Computed properties of Ba3Sr2CaPd3Ag3 (C2)

Ba3Sr2CaPd3Ag3 was derived from BaSrPdAg (Amm2) by replacing 33.3% of the Sr by Ca in an ordered pattern.

How was it computed?
The geometry is from r2SCAN (our DFT code, 500 eV cutoff) under symmetry constraints. Values from the hybrid HSE06 (our DFT code) and PBEsol (our DFT code) follow a separate relaxation.

Computing times, on virtual CPUs of a shared AMD EPYC server
Method | k-points | One run
r2SCAN (our DFT code) | 6×5×5 | 3.5 min on 2 CPUs
PBEsol (our DFT code) | 6×5×5 | 3 min on 1 CPU
r2SCAN+D3(BJ) (our DFT code) | 6×5×5 | 2.5 min on 2 CPUs
HISS (our DFT code) | 6×5×5 | 3.2 min on 12 CPUs
HSE06 (our DFT code) | 6×5×5 | 4.3 min on 12 CPUs
One run is the wall time to compute the 12-atom cell from scratch, at fixed geometry with those k-points, plus any analysis of its bands, orbitals and charges, which differs between methods.

HSE06 tends to make a metal's bands too wide and its moments too large, so a GGA is often nearer to measurement. The density of states is a broadened average over interpolated bands, and can be 20% or more from the value at the Fermi level itself.

Where are the atoms?
The crystal is monoclinic (C2). Its primitive cell in POSCAR format:
Ba3Sr2CaPd3Ag3
1.0
-4.7228 -4.4002 0
4.7248 -2.2022 5.8758
-4.7248 2.2022 5.8758
Ca Sr Pd Ag Ba
1 2 3 3 3
Direct
0.8333 0.8911 0.5578
0.1684 0.5558 0.8871
0.4983 0.2204 0.2225
0.9916 0.2785 0.2905
0.3333 0.9491 0.6157
0.6751 0.6239 0.9452
0.8333 0.5901 0.2568
0.1603 0.2479 0.5898
0.5063 0.9231 0.9146
0.9994 0.9992 0.0032
0.3333 0.6698 0.3364
0.6673 0.3365 0.6658

What does the calculation predict?
Property | r2SCAN | HSE06 | PBEsol
Formation energy (eV/atom) | −0.430 | −0.464 | −0.387
Volume per atom (Å³) | 30.54 | 31.40 | 29.06
Bulk modulus (GPa) | 33 | n/a | 35
Density of states within 0.4 eV of E_F (states/eV per atom) | 0.48 | 0.43 | 0.51
Shear modulus (GPa) | 15 | n/a | 16
Debye temperature from elasticity (K) | 174 | n/a | 176

It has no band gap in r2SCAN. It has none in HISS or HSE06 either. r2SCAN-L in the program VASP has no result, as it failed a test of convergence.

What is known of its stability?
At 0 K, PBEsol finds no imaginary vibration at the zone centre.